Relaxed structures: CdPbAs2

Hydrostatic pressure was applied to CdPbAs2. The atoms and the lattice relaxed at each pressure.

CdPbAs2 (P-4m2), at 2 GPa, relaxed in PBE (VASP):
{"group": "P-4m2", "cell": {"a": 4.407, "c": 6.149}, "sites": [["As", "2g", 0, 0.5, 0.2347], ["Cd", "1a", 0, 0, 0], ["Pb", "1c", 0.5, 0.5, 0.5]]}

CdPbAs2 (P-4m2), at 4 GPa, relaxed in PBE (VASP):
{"group": "P-4m2", "cell": {"a": 4.357, "c": 6.069}, "sites": [["As", "2g", 0, 0.5, 0.2343], ["Cd", "1a", 0, 0, 0], ["Pb", "1c", 0.5, 0.5, 0.5]]}

CdPbAs2 (P-4m2), at 8 GPa, relaxed in PBE (VASP):
{"group": "P-4m2", "cell": {"a": 4.28, "c": 5.934}, "sites": [["As", "2g", 0, 0.5, 0.2337], ["Cd", "1a", 0, 0, 0], ["Pb", "1c", 0.5, 0.5, 0.5]]}
